Relaxed structures: GeSi5C2

A uniaxial stress strained GeSi5C2 along [100]. Positive strain is tensile. Indices refer to the conventional cell of the ordered crystal (Pmm2). On the tetragonal axes of the simpler crystal in which Si and Ge aren't told apart, [100] is of the type <100>. The atoms and the rest of the lattice relaxed, so that the only stress is the imposed one.

GeSi5C2 (Pmm2), relaxed in AM05 (VASP):
{"group": "Pmm2", "cell": {"a": 3.423, "b": 3.469, "c": 9.951}, "sites": [["C", "1a", 0, 0, 0.7774], ["C", "1d", 0.5, 0.5, 0.9709], ["Ge", "1a", 0, 0, 0.2282], ["Si", "1b", 0, 0.5, 0.3793], ["Si", "1b", 0, 0.5, 0.873], ["Si", "1c", 0.5, 0, 0.069], ["Si", "1c", 0.5, 0, 0.6752], ["Si", "1d", 0.5, 0.5, 0.527]]}

GeSi5C2 (Pmm2), relaxed in r2SCAN+SOC (our DFT code):
{"group": "Pmm2", "cell": {"a": 3.466, "b": 3.471, "c": 9.893}, "sites": [["C", "1a", 0, 0, 0.2231], ["C", "1d", 0.5, 0.5, 0.0285], ["Ge", "1a", 0, 0, 0.7728], ["Si", "1b", 0, 0.5, 0.3267], ["Si", "1b", 0, 0.5, 0.9253], ["Si", "1c", 0.5, 0, 0.1261], ["Si", "1c", 0.5, 0, 0.6218], ["Si", "1d", 0.5, 0.5, 0.4757]]}

GeSi5C2 (Pmm2), relaxed in mBEEF (VASP):
{"group": "Pmm2", "cell": {"a": 3.45, "b": 3.456, "c": 9.869}, "sites": [["C", "1a", 0, 0, 0.2237], ["C", "1d", 0.5, 0.5, 0.0279], ["Ge", "1a", 0, 0, 0.7725], ["Si", "1b", 0, 0.5, 0.3273], ["Si", "1b", 0, 0.5, 0.9246], ["Si", "1c", 0.5, 0, 0.126], ["Si", "1c", 0.5, 0, 0.622], ["Si", "1d", 0.5, 0.5, 0.4761]]}

GeSi5C2 (Pmm2), relaxed in HISS (our DFT code):
{"group": "Pmm2", "cell": {"a": 3.443, "b": 3.45, "c": 9.846}, "sites": [["C", "1a", 0, 0, 0.2231], ["C", "1d", 0.5, 0.5, 0.0285], ["Ge", "1a", 0, 0, 0.7731], ["Si", "1b", 0, 0.5, 0.326], ["Si", "1b", 0, 0.5, 0.9259], ["Si", "1c", 0.5, 0, 0.126], ["Si", "1c", 0.5, 0, 0.6218], ["Si", "1d", 0.5, 0.5, 0.4754]]}

GeSi5C2 (Pmm2), relaxed in LDA (CP2K):
{"group": "Pmm2", "cell": {"a": 3.421, "b": 3.424, "c": 9.823}, "sites": [["C", "1a", 0, 0, 0.7767], ["C", "1d", 0.5, 0.5, 0.9718], ["Ge", "1a", 0, 0, 0.2273], ["Si", "1b", 0, 0.5, 0.3782], ["Si", "1b", 0, 0.5, 0.8739], ["Si", "1c", 0.5, 0, 0.0732], ["Si", "1c", 0.5, 0, 0.6741], ["Si", "1d", 0.5, 0.5, 0.5248]]}

GeSi5C2 (Pmm2), +1.2% uniaxial strain along [100], relaxed in r2SCAN (our DFT code):
{"group": "Pmm2", "cell": {"a": 3.462, "b": 3.513, "c": 9.854}, "sites": [["C", "1a", 0, 0, 0.2231], ["C", "1d", 0.5, 0.5, 0.0289], ["Ge", "1a", 0, 0, 0.7734], ["Si", "1b", 0, 0.5, 0.3262], ["Si", "1b", 0, 0.5, 0.9252], ["Si", "1c", 0.5, 0, 0.1261], ["Si", "1c", 0.5, 0, 0.6212], ["Si", "1d", 0.5, 0.5, 0.476]]}

GeSi5C2 (Pmm2), +1.2% uniaxial strain along [100], relaxed in PBEsol (our DFT code):
{"group": "Pmm2", "cell": {"a": 3.439, "b": 3.478, "c": 9.89}, "sites": [["C", "1a", 0, 0, 0.2229], ["C", "1d", 0.5, 0.5, 0.0296], ["Ge", "1a", 0, 0, 0.7744], ["Si", "1b", 0, 0.5, 0.3238], ["Si", "1b", 0, 0.5, 0.928], ["Si", "1c", 0.5, 0, 0.126], ["Si", "1c", 0.5, 0, 0.6204], ["Si", "1d", 0.5, 0.5, 0.475]]}

GeSi5C2 (Pmm2), +1.2% uniaxial strain along [100], relaxed in AM05 (VASP):
{"group": "Pmm2", "cell": {"a": 3.457, "b": 3.465, "c": 9.896}, "sites": [["C", "1a", 0, 0, 0.2225], ["C", "1d", 0.5, 0.5, 0.0299], ["Ge", "1a", 0, 0, 0.7735], ["Si", "1b", 0, 0.5, 0.3238], ["Si", "1b", 0, 0.5, 0.9296], ["Si", "1c", 0.5, 0, 0.1265], ["Si", "1c", 0.5, 0, 0.6202], ["Si", "1d", 0.5, 0.5, 0.4739]]}

GeSi5C2 (Pmm2), +1.2% uniaxial strain along [100], relaxed in r2SCAN+SOC (our DFT code):
{"group": "Pmm2", "cell": {"a": 3.462, "b": 3.513, "c": 9.853}, "sites": [["C", "1a", 0, 0, 0.2231], ["C", "1d", 0.5, 0.5, 0.0289], ["Ge", "1a", 0, 0, 0.7734], ["Si", "1b", 0, 0.5, 0.3262], ["Si", "1b", 0, 0.5, 0.9251], ["Si", "1c", 0.5, 0, 0.126], ["Si", "1c", 0.5, 0, 0.6212], ["Si", "1d", 0.5, 0.5, 0.4761]]}

GeSi5C2 (Pmm2), +1.2% uniaxial strain along [100], relaxed in mBEEF (VASP):
{"group": "Pmm2", "cell": {"a": 3.449, "b": 3.498, "c": 9.826}, "sites": [["C", "1a", 0, 0, 0.2236], ["C", "1d", 0.5, 0.5, 0.0283], ["Ge", "1a", 0, 0, 0.773], ["Si", "1b", 0, 0.5, 0.3269], ["Si", "1b", 0, 0.5, 0.9244], ["Si", "1c", 0.5, 0, 0.1261], ["Si", "1c", 0.5, 0, 0.6214], ["Si", "1d", 0.5, 0.5, 0.4764]]}

GeSi5C2 (Pmm2), +1.2% uniaxial strain along [100], relaxed in HISS (our DFT code):
{"group": "Pmm2", "cell": {"a": 3.441, "b": 3.491, "c": 9.804}, "sites": [["C", "1a", 0, 0, 0.223], ["C", "1d", 0.5, 0.5, 0.029], ["Ge", "1a", 0, 0, 0.7737], ["Si", "1b", 0, 0.5, 0.3256], ["Si", "1b", 0, 0.5, 0.9257], ["Si", "1c", 0.5, 0, 0.126], ["Si", "1c", 0.5, 0, 0.6213], ["Si", "1d", 0.5, 0.5, 0.4757]]}

GeSi5C2 (Pmm2), +1.2% uniaxial strain along [100], relaxed in HSE06 (our DFT code):
{"group": "Pmm2", "cell": {"a": 3.457, "b": 3.508, "c": 9.836}, "sites": [["C", "1a", 0, 0, 0.2227], ["C", "1d", 0.5, 0.5, 0.0297], ["Ge", "1a", 0, 0, 0.7739], ["Si", "1b", 0, 0.5, 0.3251], ["Si", "1b", 0, 0.5, 0.9264], ["Si", "1c", 0.5, 0, 0.1262], ["Si", "1c", 0.5, 0, 0.6208], ["Si", "1d", 0.5, 0.5, 0.4753]]}

GeSi5C2 (Pmm2), +2.4% uniaxial strain along [100], relaxed in r2SCAN (our DFT code):
{"group": "Pmm2", "cell": {"a": 3.459, "b": 3.555, "c": 9.812}, "sites": [["C", "1a", 0, 0, 0.223], ["C", "1d", 0.5, 0.5, 0.0293], ["Ge", "1a", 0, 0, 0.774], ["Si", "1b", 0, 0.5, 0.3256], ["Si", "1b", 0, 0.5, 0.925], ["Si", "1c", 0.5, 0, 0.1261], ["Si", "1c", 0.5, 0, 0.6205], ["Si", "1d", 0.5, 0.5, 0.4764]]}

GeSi5C2 (Pmm2), +2.4% uniaxial strain along [100], relaxed in PBEsol (our DFT code):
{"group": "Pmm2", "cell": {"a": 3.421, "b": 3.519, "c": 9.867}, "sites": [["C", "1a", 0, 0, 0.2233], ["C", "1d", 0.5, 0.5, 0.0303], ["Ge", "1a", 0, 0, 0.7755], ["Si", "1b", 0, 0.5, 0.3226], ["Si", "1b", 0, 0.5, 0.9279], ["Si", "1c", 0.5, 0, 0.1257], ["Si", "1c", 0.5, 0, 0.6191], ["Si", "1d", 0.5, 0.5, 0.4756]]}

GeSi5C2 (Pmm2), +2.4% uniaxial strain along [100], relaxed in AM05 (VASP):
{"group": "Pmm2", "cell": {"a": 3.396, "b": 3.506, "c": 9.952}, "sites": [["C", "1a", 0, 0, 0.224], ["C", "1d", 0.5, 0.5, 0.0305], ["Ge", "1a", 0, 0, 0.7762], ["Si", "1b", 0, 0.5, 0.322], ["Si", "1b", 0, 0.5, 0.9292], ["Si", "1c", 0.5, 0, 0.1258], ["Si", "1c", 0.5, 0, 0.6172], ["Si", "1d", 0.5, 0.5, 0.4751]]}

GeSi5C2 (Pmm2), +2.4% uniaxial strain along [100], relaxed in r2SCAN+SOC (our DFT code):
{"group": "Pmm2", "cell": {"a": 3.459, "b": 3.555, "c": 9.811}, "sites": [["C", "1a", 0, 0, 0.223], ["C", "1d", 0.5, 0.5, 0.0293], ["Ge", "1a", 0, 0, 0.774], ["Si", "1b", 0, 0.5, 0.3256], ["Si", "1b", 0, 0.5, 0.925], ["Si", "1c", 0.5, 0, 0.1261], ["Si", "1c", 0.5, 0, 0.6206], ["Si", "1d", 0.5, 0.5, 0.4764]]}

GeSi5C2 (Pmm2), +2.4% uniaxial strain along [100], relaxed in mBEEF (VASP):
{"group": "Pmm2", "cell": {"a": 3.448, "b": 3.539, "c": 9.782}, "sites": [["C", "1a", 0, 0, 0.2233], ["C", "1d", 0.5, 0.5, 0.0286], ["Ge", "1a", 0, 0, 0.7738], ["Si", "1b", 0, 0.5, 0.3263], ["Si", "1b", 0, 0.5, 0.9243], ["Si", "1c", 0.5, 0, 0.126], ["Si", "1c", 0.5, 0, 0.621], ["Si", "1d", 0.5, 0.5, 0.4767]]}

GeSi5C2 (Pmm2), +2.4% uniaxial strain along [100], relaxed in HISS (our DFT code):
{"group": "Pmm2", "cell": {"a": 3.44, "b": 3.533, "c": 9.76}, "sites": [["C", "1a", 0, 0, 0.2228], ["C", "1d", 0.5, 0.5, 0.0294], ["Ge", "1a", 0, 0, 0.7742], ["Si", "1b", 0, 0.5, 0.3251], ["Si", "1b", 0, 0.5, 0.9256], ["Si", "1c", 0.5, 0, 0.1261], ["Si", "1c", 0.5, 0, 0.6207], ["Si", "1d", 0.5, 0.5, 0.476]]}

GeSi5C2 (Pmm2), +2.4% uniaxial strain along [100], relaxed in HSE06 (our DFT code):
{"group": "Pmm2", "cell": {"a": 3.456, "b": 3.549, "c": 9.791}, "sites": [["C", "1a", 0, 0, 0.2225], ["C", "1d", 0.5, 0.5, 0.0301], ["Ge", "1a", 0, 0, 0.7744], ["Si", "1b", 0, 0.5, 0.3246], ["Si", "1b", 0, 0.5, 0.9263], ["Si", "1c", 0.5, 0, 0.1262], ["Si", "1c", 0.5, 0, 0.6203], ["Si", "1d", 0.5, 0.5, 0.4756]]}

GeSi5C2 (Pmm2), +3.6% uniaxial strain along [100], relaxed in r2SCAN (our DFT code):
{"group": "Pmm2", "cell": {"a": 3.455, "b": 3.597, "c": 9.769}, "sites": [["C", "1a", 0, 0, 0.223], ["C", "1d", 0.5, 0.5, 0.0297], ["Ge", "1a", 0, 0, 0.7747], ["Si", "1b", 0, 0.5, 0.325], ["Si", "1b", 0, 0.5, 0.925], ["Si", "1c", 0.5, 0, 0.1261], ["Si", "1c", 0.5, 0, 0.6199], ["Si", "1d", 0.5, 0.5, 0.4767]]}

GeSi5C2 (Pmm2), +3.6% uniaxial strain along [100], relaxed in PBEsol (our DFT code) (doubtful: it relaxed to a cell whose proportions differ from the given one's by over 8%):
{"group": "Pmm2", "cell": {"a": 3.407, "b": 3.56, "c": 9.835}, "sites": [["C", "1a", 0, 0, 0.2237], ["C", "1d", 0.5, 0.5, 0.0309], ["Ge", "1a", 0, 0, 0.7766], ["Si", "1b", 0, 0.5, 0.3213], ["Si", "1b", 0, 0.5, 0.9281], ["Si", "1c", 0.5, 0, 0.1256], ["Si", "1c", 0.5, 0, 0.618], ["Si", "1d", 0.5, 0.5, 0.4759]]}

GeSi5C2 (Pmm2), +3.6% uniaxial strain along [100], relaxed in AM05 (VASP):
{"group": "Pmm2", "cell": {"a": 3.383, "b": 3.547, "c": 9.917}, "sites": [["C", "1a", 0, 0, 0.2245], ["C", "1d", 0.5, 0.5, 0.0311], ["Ge", "1a", 0, 0, 0.7771], ["Si", "1b", 0, 0.5, 0.3208], ["Si", "1b", 0, 0.5, 0.9293], ["Si", "1c", 0.5, 0, 0.1257], ["Si", "1c", 0.5, 0, 0.6161], ["Si", "1d", 0.5, 0.5, 0.4754]]}

GeSi5C2 (Pmm2), +3.6% uniaxial strain along [100], relaxed in r2SCAN+SOC (our DFT code):
{"group": "Pmm2", "cell": {"a": 3.455, "b": 3.596, "c": 9.768}, "sites": [["C", "1a", 0, 0, 0.223], ["C", "1d", 0.5, 0.5, 0.0297], ["Ge", "1a", 0, 0, 0.7747], ["Si", "1b", 0, 0.5, 0.325], ["Si", "1b", 0, 0.5, 0.925], ["Si", "1c", 0.5, 0, 0.1261], ["Si", "1c", 0.5, 0, 0.6199], ["Si", "1d", 0.5, 0.5, 0.4767]]}

GeSi5C2 (Pmm2), +3.6% uniaxial strain along [100], relaxed in mBEEF (VASP):
{"group": "Pmm2", "cell": {"a": 3.444, "b": 3.581, "c": 9.738}, "sites": [["C", "1a", 0, 0, 0.2233], ["C", "1d", 0.5, 0.5, 0.029], ["Ge", "1a", 0, 0, 0.7743], ["Si", "1b", 0, 0.5, 0.3258], ["Si", "1b", 0, 0.5, 0.9242], ["Si", "1c", 0.5, 0, 0.1261], ["Si", "1c", 0.5, 0, 0.6203], ["Si", "1d", 0.5, 0.5, 0.4771]]}

GeSi5C2 (Pmm2), +3.6% uniaxial strain along [100], relaxed in HISS (our DFT code):
{"group": "Pmm2", "cell": {"a": 3.437, "b": 3.574, "c": 9.716}, "sites": [["C", "1a", 0, 0, 0.2227], ["C", "1d", 0.5, 0.5, 0.0298], ["Ge", "1a", 0, 0, 0.7748], ["Si", "1b", 0, 0.5, 0.3246], ["Si", "1b", 0, 0.5, 0.9256], ["Si", "1c", 0.5, 0, 0.1261], ["Si", "1c", 0.5, 0, 0.6201], ["Si", "1d", 0.5, 0.5, 0.4763]]}

GeSi5C2 (Pmm2), +3.6% uniaxial strain along [100], relaxed in HSE06 (our DFT code):
{"group": "Pmm2", "cell": {"a": 3.454, "b": 3.591, "c": 9.744}, "sites": [["C", "1a", 0, 0, 0.2224], ["C", "1d", 0.5, 0.5, 0.0306], ["Ge", "1a", 0, 0, 0.775], ["Si", "1b", 0, 0.5, 0.324], ["Si", "1b", 0, 0.5, 0.9263], ["Si", "1c", 0.5, 0, 0.1262], ["Si", "1c", 0.5, 0, 0.6196], ["Si", "1d", 0.5, 0.5, 0.4759]]}

GeSi5C2 (Pmm2), +3.6% uniaxial strain along [100], relaxed in LDA (CP2K):
{"group": "Pmm2", "cell": {"a": 3.397, "b": 3.543, "c": 9.706}, "sites": [["C", "1a", 0, 0, 0.2237], ["C", "1d", 0.5, 0.5, 0.0299], ["Ge", "1a", 0, 0, 0.7756], ["Si", "1b", 0, 0.5, 0.323], ["Si", "1b", 0, 0.5, 0.9262], ["Si", "1c", 0.5, 0, 0.1257], ["Si", "1c", 0.5, 0, 0.6193], ["Si", "1d", 0.5, 0.5, 0.4766]]}

GeSi5C2 (Pmm2), +3.6% uniaxial strain along [100], other dimensions held, relaxed in r2SCAN (our DFT code):
{"group": "Pmm2", "cell": {"a": 3.464, "b": 3.597, "c": 9.896}, "sites": [["C", "1a", 0, 0, 0.2234], ["C", "1d", 0.5, 0.5, 0.029], ["Ge", "1a", 0, 0, 0.7741], ["Si", "1b", 0, 0.5, 0.3261], ["Si", "1b", 0, 0.5, 0.9242], ["Si", "1c", 0.5, 0, 0.1261], ["Si", "1c", 0.5, 0, 0.6201], ["Si", "1d", 0.5, 0.5, 0.477]]}

GeSi5C2 (Pmm2), +3.6% uniaxial strain along [100], other dimensions held, relaxed in PBEsol (our DFT code):
{"group": "Pmm2", "cell": {"a": 3.462, "b": 3.56, "c": 9.919}, "sites": [["C", "1a", 0, 0, 0.223], ["C", "1d", 0.5, 0.5, 0.0302], ["Ge", "1a", 0, 0, 0.775], ["Si", "1b", 0, 0.5, 0.3235], ["Si", "1b", 0, 0.5, 0.9271], ["Si", "1c", 0.5, 0, 0.1259], ["Si", "1c", 0.5, 0, 0.6196], ["Si", "1d", 0.5, 0.5, 0.4757]]}

GeSi5C2 (Pmm2), +3.6% uniaxial strain along [100], other dimensions held, relaxed in AM05 (VASP):
{"group": "Pmm2", "cell": {"a": 3.468, "b": 3.547, "c": 9.948}, "sites": [["C", "1a", 0, 0, 0.223], ["C", "1d", 0.5, 0.5, 0.0305], ["Ge", "1a", 0, 0, 0.7748], ["Si", "1b", 0, 0.5, 0.3234], ["Si", "1b", 0, 0.5, 0.9281], ["Si", "1c", 0.5, 0, 0.1262], ["Si", "1c", 0.5, 0, 0.619], ["Si", "1d", 0.5, 0.5, 0.475]]}

GeSi5C2 (Pmm2), +3.6% uniaxial strain along [100], other dimensions held, relaxed in r2SCAN+SOC (our DFT code):
{"group": "Pmm2", "cell": {"a": 3.466, "b": 3.596, "c": 9.893}, "sites": [["C", "1a", 0, 0, 0.2234], ["C", "1d", 0.5, 0.5, 0.029], ["Ge", "1a", 0, 0, 0.7741], ["Si", "1b", 0, 0.5, 0.3261], ["Si", "1b", 0, 0.5, 0.9242], ["Si", "1c", 0.5, 0, 0.1261], ["Si", "1c", 0.5, 0, 0.6202], ["Si", "1d", 0.5, 0.5, 0.477]]}

GeSi5C2 (Pmm2), +3.6% uniaxial strain along [100], other dimensions held, relaxed in mBEEF (VASP):
{"group": "Pmm2", "cell": {"a": 3.451, "b": 3.581, "c": 9.869}, "sites": [["C", "1a", 0, 0, 0.2236], ["C", "1d", 0.5, 0.5, 0.0282], ["Ge", "1a", 0, 0, 0.7742], ["Si", "1b", 0, 0.5, 0.3267], ["Si", "1b", 0, 0.5, 0.9235], ["Si", "1c", 0.5, 0, 0.1259], ["Si", "1c", 0.5, 0, 0.6206], ["Si", "1d", 0.5, 0.5, 0.4773]]}

GeSi5C2 (Pmm2), +3.6% uniaxial strain along [100], other dimensions held, relaxed in HISS (our DFT code):
{"group": "Pmm2", "cell": {"a": 3.444, "b": 3.574, "c": 9.847}, "sites": [["C", "1a", 0, 0, 0.2232], ["C", "1d", 0.5, 0.5, 0.029], ["Ge", "1a", 0, 0, 0.7743], ["Si", "1b", 0, 0.5, 0.3257], ["Si", "1b", 0, 0.5, 0.9248], ["Si", "1c", 0.5, 0, 0.1261], ["Si", "1c", 0.5, 0, 0.6203], ["Si", "1d", 0.5, 0.5, 0.4766]]}

GeSi5C2 (Pmm2), +3.6% uniaxial strain along [100], other dimensions held, relaxed in HSE06 (our DFT code):
{"group": "Pmm2", "cell": {"a": 3.46, "b": 3.591, "c": 9.88}, "sites": [["C", "1a", 0, 0, 0.2229], ["C", "1d", 0.5, 0.5, 0.0297], ["Ge", "1a", 0, 0, 0.7744], ["Si", "1b", 0, 0.5, 0.3252], ["Si", "1b", 0, 0.5, 0.9254], ["Si", "1c", 0.5, 0, 0.1262], ["Si", "1c", 0.5, 0, 0.6198], ["Si", "1d", 0.5, 0.5, 0.4762]]}
